Relaxed structures: ZrAuCu

In ZrAuCu, one Cu atom in 12 was replaced by Li, Zn or Cd. All runs used one cell of 36 atoms, in which the atoms and the lattice relaxed.

Li substituting for Cu in ZrAuCu (P-6m2), 1 in 12, relaxed in r2SCAN:
{"group": "P-6m2", "cell": {"a": 8.946, "c": 8.823}, "sites": [["Au", "1f", "2/3", "1/3", 0.5], ["Au", "2i", "2/3", "1/3", 0.1641], ["Au", "3k", 0.1634, 0.3268, 0.5], ["Au", "6n", 0.1662, 0.3323, 0.1681], ["Cu", "2g", 0, 0, 0.1619], ["Cu", "3k", 0.0024, 0.5012, 0.5], ["Cu", "6n", 0.001, 0.5005, 0.1646], ["Li", "1b", 0, 0, 0.5], ["Zr", "1c", "1/3", "2/3", 0], ["Zr", "2h", "1/3", "2/3", 0.3325], ["Zr", "3j", 0.3327, 0.1664, 0], ["Zr", "6n", 0.3405, 0.1703, 0.3312]]}

Li substituting for Cu in ZrAuCu (P-6m2), 1 in 12, relaxed in PBEsol:
{"group": "P-6m2", "cell": {"a": 8.942, "c": 8.557}, "sites": [["Au", "1b", 0, 0, 0.5], ["Au", "2g", 0, 0, 0.1647], ["Au", "3k", 0.0055, 0.5027, 0.5], ["Au", "6n", 0.0011, 0.5006, 0.1677], ["Cu", "2h", "1/3", "2/3", 0.1629], ["Cu", "3k", 0.3353, 0.1676, 0.5], ["Cu", "6n", 0.3343, 0.1671, 0.1651], ["Li", "1d", "1/3", "2/3", 0.5], ["Zr", "1e", "2/3", "1/3", 0], ["Zr", "2i", "2/3", "1/3", 0.3326], ["Zr", "3j", 0.1669, 0.3339, 0], ["Zr", "6n", 0.1633, 0.3266, 0.3315]]}

Zn substituting for Cu in ZrAuCu (P-6m2), 1 in 12, relaxed in r2SCAN:
{"group": "P-6m2", "cell": {"a": 8.969, "c": 8.767}, "sites": [["Au", "1f", "2/3", "1/3", 0.5], ["Au", "2i", "2/3", "1/3", 0.1644], ["Au", "3k", 0.1662, 0.3323, 0.5], ["Au", "6n", 0.1666, 0.3332, 0.1671], ["Cu", "2g", 0, 0, 0.168], ["Cu", "3k", 0.001, 0.5005, 0.5], ["Cu", "6n", 0.0003, 0.5001, 0.1644], ["Zn", "1b", 0, 0, 0.5], ["Zr", "1c", "1/3", "2/3", 0], ["Zr", "2h", "1/3", "2/3", 0.3334], ["Zr", "3j", 0.3317, 0.1658, 0], ["Zr", "6n", 0.3386, 0.1693, 0.3317]]}

Zn substituting for Cu in ZrAuCu (P-6m2), 1 in 12, relaxed in PBEsol:
{"group": "P-6m2", "cell": {"a": 8.957, "c": 8.523}, "sites": [["Au", "1b", 0, 0, 0.5], ["Au", "2g", 0, 0, 0.1652], ["Au", "3k", 0.0007, 0.5004, 0.5], ["Au", "6n", 0.0001, 0.5001, 0.1668], ["Cu", "2h", "1/3", "2/3", 0.1656], ["Cu", "3k", 0.3342, 0.1671, 0.5], ["Cu", "6n", 0.3337, 0.1669, 0.1653], ["Zn", "1d", "1/3", "2/3", 0.5], ["Zr", "1e", "2/3", "1/3", 0], ["Zr", "2i", "2/3", "1/3", 0.3333], ["Zr", "3j", 0.167, 0.334, 0], ["Zr", "6n", 0.1643, 0.3286, 0.3319]]}

Cd substituting for Cu in ZrAuCu (P-6m2), 1 in 12, relaxed in r2SCAN:
{"group": "P-6m2", "cell": {"a": 9.053, "c": 8.648}, "sites": [["Au", "1e", "2/3", "1/3", 0], ["Au", "2i", "2/3", "1/3", 0.3365], ["Au", "3j", 0.1715, 0.343, 0], ["Au", "6n", 0.1664, 0.3327, 0.3327], ["Cd", "1a", 0, 0, 0], ["Cu", "2g", 0, 0, 0.3375], ["Cu", "3j", 0.5007, 0.0013, 0], ["Cu", "6n", 0.0007, 0.5003, 0.3368], ["Zr", "1d", "1/3", "2/3", 0.5], ["Zr", "2h", "1/3", "2/3", 0.1683], ["Zr", "3k", 0.3319, 0.1659, 0.5], ["Zr", "6n", 0.3429, 0.1714, 0.1696]]}

Cd substituting for Cu in ZrAuCu (P-6m2), 1 in 12, relaxed in PBEsol:
{"group": "P-6m2", "cell": {"a": 8.999, "c": 8.518}, "sites": [["Au", "1e", "2/3", "1/3", 0], ["Au", "2i", "2/3", "1/3", 0.3359], ["Au", "3j", 0.1713, 0.3426, 0], ["Au", "6n", 0.1664, 0.3329, 0.3328], ["Cd", "1a", 0, 0, 0], ["Cu", "2g", 0, 0, 0.3383], ["Cu", "3j", 0.5007, 0.0013, 0], ["Cu", "6n", 0.0006, 0.5003, 0.3359], ["Zr", "1d", "1/3", "2/3", 0.5], ["Zr", "2h", "1/3", "2/3", 0.1681], ["Zr", "3k", 0.3323, 0.1662, 0.5], ["Zr", "6n", 0.3421, 0.1711, 0.1692]]}
